Relaxed structures: MgMnO2

In MgMnO2, every Mn atom was replaced by Fe, Ni or Zn. Each began in the structure of MgMnO2, and the atoms and the lattice relaxed within its symmetry.

MgFeO2 (C2/m), spin-polarized, not the ground state, relaxed in r2SCAN (VASP):
{"group": "C2/m", "cell": {"a": 5.208, "b": 2.937, "c": 5.23, "beta": 107.66}, "sites": [["Fe", "2a", 0, 0, 0], ["Mg", "2d", 0, 0.5, 0.5], ["O", "4i", 0.2374, 0, 0.737]]}

MgNiO2 (C2/m), spin-polarized, not the ground state, relaxed in r2SCAN (VASP):
{"group": "C2/m", "cell": {"a": 5.142, "b": 2.97, "c": 5.083, "beta": 109.72}, "sites": [["Mg", "2d", 0, 0.5, 0.5], ["Ni", "2a", 0, 0, 0], ["O", "4i", 0.2491, 0, 0.7468]]}

MgNiO2 (C2/m), spin-polarized, not the ground state, relaxed in PBEsol (VASP):
{"group": "C2/m", "cell": {"a": 5.152, "b": 2.978, "c": 5.041, "beta": 109.99}, "sites": [["Mg", "2d", 0, 0.5, 0.5], ["Ni", "2a", 0, 0, 0], ["O", "4i", 0.2498, 0.5, 0.2507]]}

MgZnO2 (C2/m), relaxed in r2SCAN (VASP):
{"group": "C2/m", "cell": {"a": 5.196, "b": 3.002, "c": 5.174, "beta": 109.58}, "sites": [["Mg", "2d", 0, 0.5, 0.5], ["O", "4i", 0.2474, 0, 0.7421], ["Zn", "2a", 0, 0, 0]]}

MgZnO2 (started in C2/m), relaxed in PBEsol (VASP) (doubtful: it relaxed to a cell whose proportions differ from the given one's by over 8%):
{"group": "R-3m", "cell": {"a": 3.007, "c": 14.62}, "sites": [["Mg", "3b", 0, 0, 0.5], ["O", "6c", 0, 0, 0.2476], ["Zn", "3a", 0, 0, 0]]}

MgZnO2 (C2/m), held on the lattice of MgMnO2, relaxed in r2SCAN (VASP):
{"group": "C2/m", "cell": {"a": 5.23, "b": 3.051, "c": 5.325, "beta": 109.15}, "sites": [["Mg", "2d", 0, 0.5, 0.5], ["O", "4i", 0.2471, 0, 0.7425], ["Zn", "2a", 0, 0, 0]]}

MgZnO2 (C2/m), held on the lattice of MgMnO2, relaxed in PBEsol (VASP):
{"group": "C2/m", "cell": {"a": 5.197, "b": 3.046, "c": 5.32, "beta": 109.09}, "sites": [["Mg", "2d", 0, 0.5, 0.5], ["O", "4i", 0.2472, 0, 0.7431], ["Zn", "2a", 0, 0, 0]]}
